Monoclinic ZnHg3S4 from first principles

ZnHg3S4 was built from CdS (P63mc) by replacing 25% of the Cd by Zn in an ordered pattern, then replacing Cd by Hg.

PBEsol: plane-wave DFT (GPAW), gave the structure
PET-OMAD-S: machine-learned potential, relaxed for itself

Computing times, on virtual CPUs of a shared server
Method | k-points | One run
PBEsol (GPAW) | 7×5×7 | 2.7 min on 8 CPUs
PET-OMAD-S | n/a | under 1 s on 1 CPU
One run is the wall time to compute the 8-atom cell from scratch, at fixed geometry with those k-points, plus any analysis of its bands, orbitals and charges, which differs between methods.

Spin-orbit coupling is left out of the properties listed below, though the crystal holds Hg. The formation energy's elemental references include the S8 molecule.

Property | Method and value
Band gap (eV) | PBEsol gives 0.02
Formation energy (eV/atom) | PBEsol gives −0.352, PET-OMAD-S gives −0.330
Volume per atom (Å³) | PBEsol gives 23.86, PET-OMAD-S gives 23.62
Bulk modulus (GPa) | PET-OMAD-S gives 61

The PBEsol gap is so narrow that the bands may be crossed or inverted.

At 0 K, PET-OMAD-S finds no imaginary vibration in a supercell of 16 atoms.

The crystal is monoclinic (Cm). Its primitive cell in extended XYZ format, in Å:
8
Lattice="0 4.0541 0 -7.0454 0 0.0069 3.495 -2.0271 6.6786" pbc="T T T"
S -4.628 0 0.995
S -1.214 2.027 0.832
S 1.274 2.027 3.987
S -2.517 0 4.222
Zn -4.684 0 3.337
Hg -1.238 2.027 3.365
Hg 1.154 2.027 6.507
Hg -5.857 2.027 0.106

Zn has 4 S at 2.34 to 2.39 Å; Hg has 4 S at 2.51 to 2.59 Å.